Relaxed structures: YIn2Al2N5

A uniaxial stress strained YIn2Al2N5 along [010]. Positive strain is tensile. Indices refer to the conventional cell of the ordered crystal (Cm). The atoms and the rest of the lattice relaxed, so that the only stress is the imposed one.

YIn2Al2N5 (Cm), -2% uniaxial strain along [010], relaxed in PBE (Quantum ESPRESSO):
{"group": "Cm", "cell": {"a": 11.408, "b": 3.33, "c": 8.445, "beta": 120.0}, "sites": [["Al", "2a", 0.3517, 0.5, 0.2878], ["Al", "2a", 0.4458, 0, 0.6543], ["In", "2a", 0.1504, 0.5, 0.4785], ["In", "2a", 0.2456, 0, 0.8793], ["N", "2a", 0.0299, 0, 0.7793], ["N", "2a", 0.1696, 0.5, 0.2356], ["N", "2a", 0.2726, 0, 0.6413], ["N", "2a", 0.3494, 0.5, 0.0607], ["N", "2a", 0.4377, 0, 0.42], ["Y", "2a", 0.0473, 0, 0.0632]]}

YIn2Al2N5 (Cm), -1% uniaxial strain along [010], relaxed in PBE (Quantum ESPRESSO):
{"group": "Cm", "cell": {"a": 11.407, "b": 3.364, "c": 8.433, "beta": 120.37}, "sites": [["Al", "2a", 0.352, 0.5, 0.2881], ["Al", "2a", 0.4458, 0, 0.6543], ["In", "2a", 0.1509, 0.5, 0.4791], ["In", "2a", 0.2458, 0, 0.88], ["N", "2a", 0.0293, 0, 0.7785], ["N", "2a", 0.1694, 0.5, 0.2353], ["N", "2a", 0.2725, 0, 0.6413], ["N", "2a", 0.3492, 0.5, 0.0604], ["N", "2a", 0.4376, 0, 0.4196], ["Y", "2a", 0.0475, 0, 0.0635]]}

YIn2Al2N5 (Cm), +1% uniaxial strain along [010], relaxed in PBE (Quantum ESPRESSO):
{"group": "Cm", "cell": {"a": 11.404, "b": 3.432, "c": 8.406, "beta": 121.15}, "sites": [["Al", "2a", 0.3525, 0.5, 0.2887], ["Al", "2a", 0.4457, 0, 0.6542], ["In", "2a", 0.1518, 0.5, 0.4804], ["In", "2a", 0.2462, 0, 0.8813], ["N", "2a", 0.0281, 0, 0.7769], ["N", "2a", 0.1691, 0.5, 0.2347], ["N", "2a", 0.2723, 0, 0.6413], ["N", "2a", 0.349, 0.5, 0.0598], ["N", "2a", 0.4374, 0, 0.4187], ["Y", "2a", 0.048, 0, 0.0641]]}

YIn2Al2N5 (Cm), +2% uniaxial strain along [010], relaxed in PBE (Quantum ESPRESSO):
{"group": "Cm", "cell": {"a": 11.404, "b": 3.466, "c": 8.393, "beta": 121.58}, "sites": [["Al", "2a", 0.3527, 0.5, 0.289], ["Al", "2a", 0.4457, 0, 0.6541], ["In", "2a", 0.1523, 0.5, 0.4809], ["In", "2a", 0.2464, 0, 0.8819], ["N", "2a", 0.0275, 0, 0.7761], ["N", "2a", 0.1689, 0.5, 0.2344], ["N", "2a", 0.2723, 0, 0.6414], ["N", "2a", 0.3489, 0.5, 0.0595], ["N", "2a", 0.4373, 0, 0.4183], ["Y", "2a", 0.0481, 0, 0.0643]]}

YIn2Al2N5 (Cm), +2% uniaxial strain along [010], other dimensions held, relaxed in PBE (Quantum ESPRESSO):
{"group": "Cm", "cell": {"a": 11.405, "b": 3.466, "c": 8.419, "beta": 120.75}, "sites": [["Al", "2a", 0.3523, 0.5, 0.2883], ["Al", "2a", 0.4457, 0, 0.6544], ["In", "2a", 0.1524, 0.5, 0.4811], ["In", "2a", 0.2465, 0, 0.8814], ["N", "2a", 0.0278, 0, 0.7773], ["N", "2a", 0.1689, 0.5, 0.2345], ["N", "2a", 0.2715, 0, 0.6401], ["N", "2a", 0.3486, 0.5, 0.0587], ["N", "2a", 0.4371, 0, 0.4184], ["Y", "2a", 0.0492, 0, 0.0658]]}
